Crystal record: Mg5Cd2O7 (R-3m)

Mg5Cd2O7 was derived from Mg5Zn2O7 (R-3m; itself made from MgO by substitution) by replacing Zn by Cd.

The geometry is from PBEsol (VASP, 520 eV cutoff) under symmetry constraints. Values from the machine-learned potential MACE-MPA-0 follow a separate relaxation.

Computing times, on virtual CPUs of a shared server
Method | k-points | One run
PBEsol (VASP) | 10×10×10 | 2.9 min on 4 CPUs
MACE-MPA-0 | n/a | under 1 s on 1 CPU
One run is the wall time to compute the 14-atom cell from scratch, at fixed geometry with those k-points, plus any analysis of its bands, orbitals and charges, which differs between methods.

The crystal is trigonal (R-3m). Its primitive cell in POSCAR format:
Mg5Cd2O7
1.0
1.5334 2.6559 0
-3.0668 0 0
1.5334 -0.8853 17.8615
O Mg Cd
7 5 2
Direct
0.5663 0.1327 0.699
0.2894 0.5788 0.8682
0 0 0
0.7106 0.4212 0.1318
0.4337 0.8673 0.301
0.1443 0.2885 0.4328
0.8557 0.7115 0.5672
0.2116 0.4232 0.6348
0.6442 0.2883 0.9325
0.3558 0.7117 0.0675
0.7884 0.5768 0.3652
0.5 0 0.5
0.9279 0.8558 0.7836
0.0721 0.1442 0.2164

Mg has 6 O at 2.11 to 2.14 Å; Cd has 6 O at 2.33 Å.

At 0 K, MACE-MPA-0 finds no imaginary vibration in a supercell of 56 atoms.

Band gap (eV): PBEsol gives 2.16
Formation energy (eV/atom): PBEsol gives −2.283, MACE-MPA-0 gives −2.312
Volume per atom (Å³): PBEsol gives 10.39, MACE-MPA-0 gives 10.75
Bulk modulus (GPa): MACE-MPA-0 gives 143
Harmonic-mean electron mass (m_e): PBEsol gives 0.308

In PBEsol the gap is direct; the valence edge is mainly O p; the conduction edge is mainly O s, Cd s and O p.